Crystal record: Cs2SeBrF6 (Fm-3m)

The starting structure is that of Cs2SeClF6 (Fm-3m), with Cl replaced by Br.

VASP relaxed the cell in r2SCAN, with PBE PAW potentials (F, Se, Br, Cs_sv), a 520 eV cutoff, Gaussian smearing of 0.1 eV. A copy was also relaxed with the machine-learned potential PET-MAD-S 1.6.

Computing times, on virtual CPUs of a shared AMD EPYC server
Method | k-points | One run
r2SCAN (VASP) | 6×6×6 | not given
r2SCAN (GPAW) | 6×6×6 | 3.4 min on 4 CPUs
r2SCAN+D4 (VASP) | 6×6×6 | not given
PET-MAD-S 1.6 | n/a | under 1 s on 1 CPU
One run is the wall time to compute the 10-atom cell from scratch, at fixed geometry with those k-points, plus any analysis of its bands, orbitals and charges, which differs between methods.

A machine-learned potential finds that this structure, once disturbed, distorts and gains at least 83 meV per atom. The formation energy's elemental references include the Br2 molecule. The density of states is a broadened average over interpolated bands, and can be 20% or more from the value at the Fermi level itself.

The crystal is cubic (Fm-3m). Its primitive cell in extended XYZ format, in Å:
10
Lattice="0 4.8185 4.8185 4.8185 0 4.8185 4.8185 4.8185 0" pbc="T T T"
F 7.744 4.818 4.818
F 4.818 1.893 4.818
F 4.818 7.744 4.818
F 4.818 4.818 7.744
F 4.818 4.818 1.893
F 1.893 4.818 4.818
Se 0 0 0
Br 4.818 4.818 4.818
Cs 2.409 2.409 2.409
Cs 7.228 7.228 7.228

Method | Formation energy (eV/atom) | Volume per atom (Å³) | Bulk modulus (GPa) | Density of states at E_F (states/eV per atom)
r2SCAN | −2.063 | 22.37 | n/a | 0.39
PET-MAD-S 1.6 | −2.070 | 22.63 | 17 | n/a

It has no band gap in r2SCAN, and the states at the Fermi level are mainly F p and Br p.

At 0 K, PET-MAD-S 1.6 finds it unstable, with imaginary vibration at the zone centre (down to 38i cm⁻¹).